Trigonal La2Ag2SiAl from first principles

This crystal was built from La2Ag2SiSn (P3m1) by replacing Sn by Al.

Method
r2SCAN: meta-GGA DFT, gave the structure
PBEsol: plane-wave DFT, relaxed for itself

Computing times, on virtual CPUs of a shared AMD EPYC server
Method | k-points | One run
r2SCAN | 9×9×5 | 68 s on 1 CPU
PBEsol | 9×9×5 | 42 s on 1 CPU
r2SCAN+SOC | 9×9×5 | 2.1 min on 1 CPU
HSE06 | 7×7×4 | 87 s on 4 CPUs
HSE03 | 7×7×4 | 67 s on 4 CPUs
One run is the wall time to compute the 6-atom cell from scratch, at fixed geometry with those k-points, plus any analysis of its bands, orbitals and charges, which differs between methods.

The plasma energy is the unscreened one, from the bands' slopes on the Fermi surface, which was sampled on a fine grid of its own, and not on the k-mesh. It is not the plasmon's energy, which is shifted by transitions between bands. Among metals that have been measured, Drude fits to optical data mostly come within 10% of such values for simple and noble metals. They are up to about 40% lower for transition metals and their compounds, and lower still for strongly correlated ones. The mean over directions is a root mean square, and can be far from the value in any one direction: here the values in the basal plane and along c differ by a factor of up to 1.9. The product ρλ of resistivity and mean free path follows from the Fermi surface alone, which was sampled on a fine grid of its own, and not on the k-mesh. It assumes one mean free path λ for all electrons, and gives neither ρ nor λ by itself. The smaller it is, the less resistivity a thin film's or wire's surfaces add. As a guide to real films it is rough: among metals that have been measured, fits to resistivity against thickness match it for some, and are larger for most, at times tenfold. The mean over directions is a harmonic one, and can be far from the value in any one direction: here the values in the basal plane and along c differ by a factor of up to 3.5.

Structure
The crystal is trigonal (P3m1). Its primitive cell in extended XYZ format, in Å:
6
Lattice="4.4974 0 0 -2.2487 3.8949 0 0 0 8.4641" pbc="T T T"
Si 2.249 1.298 2.18
Ag 0 2.597 1.94
Ag 2.249 1.298 6.211
Al 0 2.597 6.395
La 0 0 0.013
La 0 0 4.055

Properties
Property | r2SCAN | PBEsol
Formation energy (eV/atom) | −0.478 | −0.440
Volume per atom (Å³) | 24.71 | 23.58
Drude plasma energy (mean over directions), in eV | 2.90 | 2.71
Resistivity times mean free path, ρλ (mean over directions), in 10⁻¹⁶ Ω m² | 27.7 | 20.7

It has no band gap in r2SCAN. It has none in HSE06 or HSE03 either.

Stability
At 0 K, PBEsol finds an imaginary vibration in a supercell of 108 atoms, which may only come from too few k-points.